MnFePd2 (P4/mmm)

MnFePd2 was modelled from MnFeNi2 (Cmmm; itself made from NiMn by substitution) by replacing Ni by Pd.

Method
VASP relaxed the cell in PBE, with PBE PAW potentials (Mn_pv, Fe, Pd), a 500 eV cutoff, Gaussian smearing of 0.1 eV. That geometry also served for r2SCAN (Quantum ESPRESSO). A copy was also relaxed with the machine-learned potential PET-OMat-S.

Computing times, on virtual CPUs of a shared server
Method | k-points | One run
PBE (VASP) | 10×10×10 | not given
r2SCAN (Quantum ESPRESSO) | 10×10×10 | 7.3 min on 12 CPUs
PET-OMat-S | n/a | under 1 s on 1 CPU
One run is the wall time to compute the 4-atom cell from scratch, at fixed geometry with those k-points, plus any analysis of its bands, orbitals and charges, which differs between methods.

The formation energy's elemental references include antiferromagnetic fcc Mn. Bulk MnFePd2 was computed with parallel spins. At its relaxed geometry under PBE, the lower of two antiparallel starts ends about 90 meV per magnetic atom lower, so the moment, gap and stability given are not the ground state's.

Properties
Method | Formation energy (eV/atom) | Spin moment per atom (μB) | Volume per atom (Å³) | Bulk modulus (GPa)
PBE | −0.074 | 1.90 | 14.45 | n/a
PET-OMat-S | −0.098 | n/a | 14.40 | 125
r2SCAN | n/a | 2.06 | n/a | n/a

It has no band gap in PBE. In ABINIT, PBE gives a formation energy of −0.120 eV/atom. PBE in the program Quantum ESPRESSO has no result, as its relaxation didn't settle in 14 steps.

Stability
At 0 K, PBE finds no imaginary vibration at the zone centre.

Structure
data_MnFePd2
_symmetry_space_group_name_H-M 'P4/mmm'
_symmetry_Int_Tables_number 123
_cell_length_a 3.972
_cell_length_b 3.972
_cell_length_c 3.664
_cell_angle_alpha 90
_cell_angle_beta 90
_cell_angle_gamma 90
loop_
_atom_site_label
_atom_site_fract_x
_atom_site_fract_y
_atom_site_fract_z
Mn1 0.5 0.5 0
Fe1 0 0 0
Pd1 0 0.5 0.5